Relaxed structures: ScIn2S4

One point defect at a time was put into ScIn2S4: Sc vacancy; Sc interstitial; Cu interstitial. The perfect cell has 28 atoms. Its lattice was held, and the atoms relaxed.

A neutral Sc vacancy in ScIn2S4 (Imma), 28-atom cell, relaxed in r2SCAN:
{"group": "P2/m", "cell": {"a": 7.646, "b": 7.736, "c": 11.043, "beta": 90.0}, "sites": [["In", "2m", 0.2552, 0, 0.6219], ["In", "2n", 0.2287, 0.5, 0.8879], ["In", "4o", 0.2646, 0.249, 0.2364], ["S", "2m", 0.0177, 0, 0.2403], ["S", "2m", 0.4874, 0, 0.2415], ["S", "2n", 0.0258, 0.5, 0.2623], ["S", "2n", 0.499, 0.5, 0.2594], ["S", "4o", 0.2487, 0.23, 0.0036], ["S", "4o", 0.2495, 0.271, 0.4906], ["Sc", "1a", 0, 0, 0], ["Sc", "1f", 0, 0.5, 0.5], ["Sc", "1h", 0.5, 0.5, 0.5]]}

A neutral Sc vacancy in ScIn2S4 (Imma), 28-atom cell, relaxed in PBEsol:
{"group": "P2/m", "cell": {"a": 7.561, "b": 7.688, "c": 10.998, "beta": 90.0}, "sites": [["In", "2m", 0.2564, 0, 0.622], ["In", "2n", 0.2273, 0.5, 0.8887], ["In", "4o", 0.2652, 0.2488, 0.236], ["S", "2m", 0.0174, 0, 0.2392], ["S", "2m", 0.4915, 0, 0.2346], ["S", "2n", 0.0268, 0.5, 0.2635], ["S", "2n", 0.4992, 0.5, 0.7392], ["S", "4o", 0.2498, 0.271, 0.4898], ["S", "4o", 0.2517, 0.2271, 0.0025], ["Sc", "1a", 0, 0, 0], ["Sc", "1f", 0, 0.5, 0.5], ["Sc", "1h", 0.5, 0.5, 0.5]]}

A neutral Sc interstitial in ScIn2S4 (Imma), 28-atom cell, relaxed in r2SCAN:
29
Lattice="-7.6457 0 0 0 -7.7361 0 0 0 11.0433" pbc="T T T"
S -5.849 -5.95 0.001
In -7.577 -3.982 0.049
S -5.778 -1.924 0.216
S -1.744 -1.926 0.227
In -3.828 -4.408 0.583
S -7.577 -3.497 2.651
In -1.793 -5.71 2.898
Sc -1.891 -1.771 2.943
Sc -5.665 -1.723 2.906
S -3.761 -0.037 2.898
S -3.826 -3.494 3.115
S -7.615 -0.03 3.085
In -3.786 -7.71 5.532
S -5.722 -1.764 5.523
S -1.82 -1.765 5.55
In -7.562 -3.823 5.623
Sc -7.573 -0.005 5.671
S -5.696 -5.909 5.847
S -1.832 -5.919 5.815
In -3.797 -3.782 5.755
S -7.587 -7.645 8.288
S -3.761 -7.585 8.314
Sc -1.763 -5.824 8.427
S -3.764 -4.05 8.442
Sc -5.763 -5.835 8.452
S -7.582 -4.031 8.472
In -3.75 -1.852 9.741
In -7.589 -0.118 10.895
S -1.708 -5.95 10.968

A neutral Sc interstitial in ScIn2S4 (Imma), 28-atom cell, relaxed in PBEsol:
29
Lattice="-7.5614 0 0 0 -7.6878 0 0 0 10.9983" pbc="T T T"
In -7.501 -4.011 0.021
S -5.688 -1.985 0.239
S -1.758 -1.989 0.252
In -3.798 -4.348 0.596
S -7.497 -3.47 2.643
S -3.711 -0.03 2.829
In -1.776 -5.659 2.879
Sc -1.861 -1.756 2.948
Sc -5.599 -1.712 2.905
S -3.768 -3.477 3.144
S -7.527 -0.02 3.086
In -3.742 -7.642 5.452
S -5.664 -1.754 5.491
S -1.785 -1.75 5.53
In -7.476 -3.8 5.555
Sc -7.484 -7.681 5.659
S -1.795 -5.851 5.782
S -5.641 -5.843 5.826
In -3.743 -3.741 5.791
S -3.721 -7.495 8.22
S -7.51 -7.6 8.251
Sc -5.715 -5.791 8.423
Sc -1.736 -5.779 8.397
S -7.504 -3.993 8.41
S -3.726 -4.026 8.477
In -3.71 -1.768 9.674
S -1.725 -5.948 10.933
In -7.514 -0.166 10.869
S -5.765 -5.95 10.996

A neutral Cu interstitial in ScIn2S4 (Imma), 28-atom cell, relaxed in r2SCAN:
29
Lattice="-7.6457 0 0 0 -7.7361 0 0 0 11.0433" pbc="T T T"
In -0.001 -4.005 0.02
In -0.001 -0.129 0.02
S -5.83 -2.067 0.103
S -1.811 -2.067 0.103
In -3.821 -5.935 1.415
S -0.044 -3.903 2.645
S -0.044 -0.231 2.645
Sc -5.763 -2.067 2.709
Sc -1.921 -2.067 2.715
S -3.845 -3.834 2.753
S -3.845 -0.301 2.753
Cu -0.492 -5.935 3.648
S -5.583 -2.067 5.298
S -1.986 -2.067 5.302
In -3.784 -4.013 5.505
In -3.784 -0.122 5.505
S -1.942 -5.935 5.603
In -7.574 -3.899 5.741
In -7.574 -0.236 5.741
S -5.595 -5.935 5.76
S -3.778 -7.709 8.27
Sc -1.827 -5.935 8.343
S -3.778 -4.162 8.27
Sc -5.733 -5.935 8.364
S -7.615 -7.706 8.456
S -7.615 -4.165 8.456
In -3.808 -2.067 9.626
S -1.82 -5.935 10.948
S -5.823 -5.935 10.976

A neutral Cu interstitial in ScIn2S4 (Imma), 28-atom cell, relaxed in PBEsol:
29
Lattice="-7.5614 0 0 0 -7.6878 0 0 0 10.9983" pbc="T T T"
In -7.56 -3.982 0.034
In -7.56 -0.127 0.034
S -5.772 -2.054 0.128
S -1.784 -2.054 0.128
In -3.775 -5.898 1.412
S -0.041 -3.893 2.663
S -3.805 -3.785 2.739
Sc -5.712 -2.054 2.707
Sc -1.895 -2.054 2.711
S -3.805 -0.324 2.739
S -0.041 -0.216 2.663
Cu -0.421 -5.898 3.687
S -5.571 -2.054 5.294
S -1.917 -2.054 5.296
In -3.747 -3.99 5.474
In -3.747 -0.118 5.474
S -1.872 -5.898 5.572
S -5.602 -5.898 5.694
In -7.5 -3.872 5.741
In -7.5 -0.237 5.741
S -3.741 -7.633 8.221
S -3.741 -4.164 8.221
Sc -5.677 -5.898 8.303
Sc -1.809 -5.898 8.284
S -7.533 -7.67 8.398
S -7.533 -4.126 8.398
In -3.767 -2.054 9.571
S -5.761 -5.898 10.893
S -1.793 -5.898 10.867
